La2Y2Zn3Ga (R3m)

La2Y2Zn3Ga was built from La4Zn3Ga (R-3m) by replacing 50% of the La by Y in an ordered pattern.

How was it computed?
r2SCAN: meta-GGA DFT (our DFT code), gave the structure
HSE06: hybrid DFT (our DFT code), relaxed for itself
PBEsol: plane-wave DFT (our DFT code), relaxed for itself
PET-OMat-S: machine-learned potential, relaxed for itself

Computing times, on virtual CPUs of a shared AMD EPYC server
Method | k-points | One run
r2SCAN (our DFT code) | 9×9×9 | 2.6 min on 1 CPU
PBEsol (our DFT code) | 9×9×9 | 98 s on 1 CPU
r2SCAN-L (VASP) | 9×9×9 | not given
r2SCAN+SOC (our DFT code) | 9×9×9 | 3.3 min on 2 CPUs
HSE06 (our DFT code) | 7×7×7 | 1.9 min on 8 CPUs
PET-OMat-S | n/a | under 1 s on 1 CPU
One run is the wall time to compute the 8-atom cell from scratch, at fixed geometry with those k-points, plus any analysis of its bands, orbitals and charges, which differs between methods.

HSE06 tends to make a metal's bands too wide and its moments too large, so a GGA is often nearer to measurement. The density of states is a broadened average over interpolated bands, and can be 20% or more from the value at the Fermi level itself.

Where are the atoms?
Trigonal, R3m (No. 160, hexagonal axes), with a = 5.189 Å, c = 25.514 Å
Zn 3a (0, 0, 0.0003), 3a (0, 0, 0.7475), 3a (0, 0, 0.2523)
Ga 3a (0, 0, 0.4999)
Y 3a (0, 0, 0.8749), 3a (0, 0, 0.3753)
La 3a (0, 0, 0.1252), 3a (0, 0, 0.6248)

What does the calculation predict?
Property | r2SCAN | HSE06 | PBEsol | PET-OMat-S
Formation energy (eV/atom) | −0.422 | −0.436 | −0.373 | −0.397
Volume per atom (Å³) | 24.79 | 25.18 | 23.67 | 24.95
Bulk modulus (GPa) | 57 | 55 | 59 | 50
Density of states within 0.4 eV of E_F (states/eV per atom) | 0.84 | 0.72 | 0.91 | n/a
Shear modulus (GPa) | 30 | 34 | 29 | 27
Debye temperature from elasticity (K) | 253 | 271 | 247 | 238

It has no band gap in r2SCAN, and the states at the Fermi level are mainly Y d and La d. It has none in HSE06 either. PBEsol in the program GPAW has no result, as it didn't converge within the allowed steps.

What is known of its stability?
At 0 K, PBEsol finds no imaginary vibration at the zone centre. Its r2SCAN energy of mixing from La4Zn3Ga and Y4Zn3Ga in the R-3m structure is +22 meV/atom.